Relaxed structures: SnCdSSe

Biaxial strain was applied to SnCdSSe in the (001) plane. Positive strain is tensile. Indices refer to the conventional cell of the ordered crystal (Pm). The atoms and the rest of the lattice relaxed, so that the only stress is the imposed one.

SnCdSSe (Pm), -3% biaxial strain in the (001) plane, relaxed in rev-vdW-DF2 (VASP):
{"group": "Pm", "cell": {"a": 4.014, "b": 3.99, "c": 11.541, "beta": 90.02}, "sites": [["Cd", "1a", 0.7506, 0, 0.872], ["Cd", "1b", 0.2498, 0.5, 0.6274], ["S", "1b", 0.2499, 0.5, 0.3842], ["S", "1b", 0.2501, 0.5, 0.8727], ["Se", "1a", 0.7498, 0, 0.6342], ["Se", "1a", 0.7501, 0, 0.1156], ["Sn", "1a", 0.7495, 0, 0.38], ["Sn", "1b", 0.2501, 0.5, 0.1139]]}

SnCdSSe (Pm), -1.5% biaxial strain in the (001) plane, relaxed in rev-vdW-DF2 (VASP):
{"group": "Pm", "cell": {"a": 4.076, "b": 4.051, "c": 11.462, "beta": 90.01}, "sites": [["Cd", "1a", 0.748, 0, 0.1282], ["Cd", "1b", 0.2502, 0.5, 0.3718], ["S", "1b", 0.25, 0.5, 0.1288], ["S", "1b", 0.2514, 0.5, 0.6132], ["Se", "1a", 0.7506, 0, 0.3657], ["Se", "1a", 0.7506, 0, 0.8859], ["Sn", "1a", 0.7489, 0, 0.6189], ["Sn", "1b", 0.2503, 0.5, 0.8875]]}

SnCdSSe (Pm), +1.5% biaxial strain in the (001) plane, relaxed in rev-vdW-DF2 (VASP):
{"group": "Pm", "cell": {"a": 4.2, "b": 4.175, "c": 11.293, "beta": 90.57}, "sites": [["Cd", "1a", 0.6567, 0, 0.1284], ["Cd", "1b", 0.2387, 0.5, 0.3716], ["S", "1b", 0.2637, 0.5, 0.1318], ["S", "1b", 0.3001, 0.5, 0.6085], ["Se", "1a", 0.7746, 0, 0.8905], ["Se", "1a", 0.7824, 0, 0.3632], ["Sn", "1a", 0.7336, 0, 0.6169], ["Sn", "1b", 0.2502, 0.5, 0.8891]]}

SnCdSSe (Pm), +3% biaxial strain in the (001) plane, relaxed in rev-vdW-DF2 (VASP):
{"group": "Pm", "cell": {"a": 4.262, "b": 4.236, "c": 11.205, "beta": 90.73}, "sites": [["Cd", "1a", 0.6401, 0, 0.1285], ["Cd", "1b", 0.216, 0.5, 0.3718], ["S", "1b", 0.2747, 0.5, 0.1334], ["S", "1b", 0.3146, 0.5, 0.6059], ["Se", "1a", 0.7854, 0, 0.8927], ["Se", "1a", 0.7948, 0, 0.3619], ["Sn", "1a", 0.7296, 0, 0.6155], ["Sn", "1b", 0.2447, 0.5, 0.8902]]}

SnCdSSe (Pm), +3% biaxial strain in the (001) plane, other dimensions held, relaxed in rev-vdW-DF2 (VASP):
{"group": "Pm", "cell": {"a": 4.262, "b": 4.236, "c": 11.38, "beta": 90.34}, "sites": [["Cd", "1a", 0.6455, 0, 0.129], ["Cd", "1b", 0.2149, 0.5, 0.3714], ["S", "1b", 0.2781, 0.5, 0.1337], ["S", "1b", 0.3123, 0.5, 0.6028], ["Se", "1a", 0.7861, 0, 0.8945], ["Se", "1a", 0.7924, 0, 0.3618], ["Sn", "1a", 0.7261, 0, 0.6135], ["Sn", "1b", 0.2446, 0.5, 0.8934]]}
